Relaxed structures: AlGaN2

In AlGaN2, one Ga atom in 9 was replaced by Si, Zn or Sn. All runs used one cell of 36 atoms, in which the atoms and the lattice relaxed.

Si substituting for Ga in AlGaN2 (P3m1), 1 in 9, relaxed in r2SCAN (VASP):
{"group": "R3m", "cell": {"a": 9.434, "c": 15.29}, "sites": [["Al", "9b", 0.1099, 0.2197, 0.7784], ["Al", "9b", 0.1105, 0.5552, 0.7762], ["Al", "9b", 0.1111, 0.2222, 0.4449], ["Ga", "3a", 0, 0, 0.2793], ["Ga", "3a", 0, 0, 0.6112], ["Ga", "18c", 0.0003, 0.3339, 0.2786], ["N", "3a", 0, 0, 0.0618], ["N", "3a", 0, 0, 0.4077], ["N", "3a", 0, 0, 0.7396], ["N", "9b", 0.1016, 0.2031, 0.9049], ["N", "9b", 0.1102, 0.2204, 0.2331], ["N", "9b", 0.1106, 0.5553, 0.2348], ["N", "18c", 0.0006, 0.3326, 0.7412], ["Si", "3a", 0, 0, 0.9445]]}

Si substituting for Ga in AlGaN2 (P3m1), 1 in 9, relaxed in PBEsol (VASP):
{"group": "R3m", "cell": {"a": 9.437, "c": 15.294}, "sites": [["Al", "9b", 0.11, 0.22, 0.7783], ["Al", "9b", 0.1106, 0.5553, 0.7763], ["Al", "9b", 0.1111, 0.2221, 0.4448], ["Ga", "3a", 0, 0, 0.2793], ["Ga", "3a", 0, 0, 0.6113], ["Ga", "18c", 0.0003, 0.3329, 0.612], ["N", "3a", 0, 0, 0.0619], ["N", "3a", 0, 0, 0.4073], ["N", "3a", 0, 0, 0.7394], ["N", "9b", 0.102, 0.204, 0.9052], ["N", "9b", 0.1103, 0.2205, 0.2336], ["N", "9b", 0.1107, 0.5554, 0.2351], ["N", "18c", 0.0006, 0.3327, 0.7408], ["Si", "3a", 0, 0, 0.9445]]}

Zn substituting for Ga in AlGaN2 (P3m1), 1 in 9, spin-polarized, relaxed in r2SCAN (VASP):
{"group": "R3m", "cell": {"a": 9.425, "c": 15.365}, "sites": [["Al", "9b", 0.1105, 0.221, 0.778], ["Al", "9b", 0.1108, 0.5554, 0.1107], ["Al", "9b", 0.1111, 0.5555, 0.7774], ["Ga", "3a", 0, 0, 0.2784], ["Ga", "3a", 0, 0, 0.9448], ["Ga", "18c", 0.0011, 0.334, 0.279], ["N", "3a", 0, 0, 0.0732], ["N", "3a", 0, 0, 0.4062], ["N", "3a", 0, 0, 0.7447], ["N", "9b", 0.105, 0.5525, 0.2328], ["N", "9b", 0.1102, 0.5551, 0.5686], ["N", "9b", 0.1111, 0.5555, 0.901], ["N", "18c", 0.0003, 0.3335, 0.7398], ["Zn", "3a", 0, 0, 0.6141]]}

Zn substituting for Ga in AlGaN2 (P3m1), 1 in 9, spin-polarized, relaxed in PBEsol (VASP):
{"group": "R3m", "cell": {"a": 9.426, "c": 15.364}, "sites": [["Al", "9b", 0.1105, 0.221, 0.1113], ["Al", "9b", 0.1109, 0.5554, 0.4441], ["Al", "9b", 0.1111, 0.5555, 0.1106], ["Ga", "3a", 0, 0, 0.2781], ["Ga", "3a", 0, 0, 0.6118], ["Ga", "18c", 0.0011, 0.3341, 0.6123], ["N", "3a", 0, 0, 0.0776], ["N", "3a", 0, 0, 0.4062], ["N", "3a", 0, 0, 0.7391], ["N", "9b", 0.1052, 0.5526, 0.5666], ["N", "9b", 0.1102, 0.5551, 0.9022], ["N", "9b", 0.1111, 0.5555, 0.2346], ["N", "18c", 0.0003, 0.3335, 0.0728], ["Zn", "3a", 0, 0, 0.9476]]}

Sn substituting for Ga in AlGaN2 (P3m1), 1 in 9, relaxed in r2SCAN (VASP):
{"group": "R3m", "cell": {"a": 9.502, "c": 15.484}, "sites": [["Al", "9b", 0.1076, 0.5538, 0.1078], ["Al", "9b", 0.1084, 0.5542, 0.4481], ["Al", "9b", 0.1109, 0.2217, 0.1109], ["Ga", "3a", 0, 0, 0.2776], ["Ga", "3a", 0, 0, 0.9448], ["Ga", "18c", 0.0021, 0.3334, 0.9454], ["N", "3a", 0, 0, 0.0736], ["N", "3a", 0, 0, 0.4068], ["N", "3a", 0, 0, 0.7525], ["N", "9b", 0.0961, 0.5481, 0.2296], ["N", "9b", 0.1097, 0.5549, 0.5699], ["N", "9b", 0.1109, 0.5554, 0.9012], ["N", "18c", 0.0017, 0.3337, 0.7396], ["Sn", "3a", 0, 0, 0.6125]]}

Sn substituting for Ga in AlGaN2 (P3m1), 1 in 9, relaxed in PBEsol (VASP):
{"group": "R3m", "cell": {"a": 9.507, "c": 15.471}, "sites": [["Al", "9b", 0.1077, 0.5538, 0.4411], ["Al", "9b", 0.1082, 0.5541, 0.7812], ["Al", "9b", 0.1109, 0.2217, 0.4442], ["Ga", "3a", 0, 0, 0.2783], ["Ga", "3a", 0, 0, 0.611], ["Ga", "18c", 0.0024, 0.3335, 0.2788], ["N", "3a", 0, 0, 0.0849], ["N", "3a", 0, 0, 0.4066], ["N", "3a", 0, 0, 0.7399], ["N", "9b", 0.0957, 0.5479, 0.5635], ["N", "9b", 0.1099, 0.555, 0.9035], ["N", "9b", 0.1109, 0.5555, 0.235], ["N", "18c", 0.0017, 0.3338, 0.0726], ["Sn", "3a", 0, 0, 0.9456]]}
